Computed properties of YCuSe2 (P2/m)

YCuSe2 was derived from YCuS2 (P2/m) by replacing S by Se.

Our DFT code relaxed the cell in r2SCAN, with our DFT code's soft PAW datasets, plane waves to 500 eV, Gaussian smearing of 0.02 eV. That geometry also served for G0W0@r2SCAN (VASP).

Computing times, on virtual CPUs of a shared AMD EPYC server
Method | k-points | One run
r2SCAN (our DFT code) | 4×7×4 | 48 s on 1 CPU
r2SCAN+D3(BJ) (our DFT code) | 4×7×4 | 27 s on 1 CPU
HSE06 (VASP) | 2×4×2 | not given
M05 (VASP) | 2×4×2 | not given
G0W0@r2SCAN (VASP) | 2×4×2 | not given
One run is the wall time to compute the 8-atom cell from scratch, at fixed geometry with those k-points, plus any analysis of its bands, orbitals and charges, which differs between methods.

The G0W0@r2SCAN gap is rough, as its basis and k-mesh aren't fully converged. For the thermal conductivity, force constants were fitted to randomly displaced supercells, with k-meshes of their own, for the phonons' Boltzmann equation with three-phonon, four-phonon and isotope scattering. The crystal is perfect, ordered and at its 0 K volume, and conduction and scattering by electrons are left out. With r2SCAN or PBEsol, half of about 90 measured crystals came within a fifth and nine in ten within a factor of 2, not counting the softest and most anharmonic, for which no value is given. Heat that tunnels between modes is added, by Wigner's formula. A learned potential lacks long-range dipole forces, and is typically 10 to 25% from DFT.

The crystal is monoclinic (P2/m). Its primitive cell in extended XYZ format, in Å:
8
Lattice="6.4465 0 -0.0302 0 4.0702 0 -0.1111 0 7.0473" pbc="T T T"
Se 1.558 0 4.725
Se 4.777 0 2.292
Se 1.63 2.035 1.196
Se 4.705 2.035 5.821
Cu 2.322 0 2.38
Cu 4.014 0 4.637
Y 0 0 0
Y -0.056 2.035 3.524

Method | Band gap (eV) | Formation energy (eV/atom) | Volume per atom (Å³) | Mean lattice thermal conductivity at 300 K (W/(m K))
r2SCAN | 1.04 | −1.436 | 23.11 | 2.43
G0W0@r2SCAN | 1.44 | n/a | n/a | n/a

In r2SCAN the gap is indirect; the valence edge is mainly Se p and Cu d; the conduction edge is mainly Y d. M05 typically makes a semiconductor's gap 0.8 eV too wide. The hybrid M05 in the program VASP disagrees on the band gap, giving 2.53 eV. PBEsol in our DFT code disagrees on the band gap, giving 0.52 eV.

At 0 K, r2SCAN finds no imaginary vibration at the zone centre.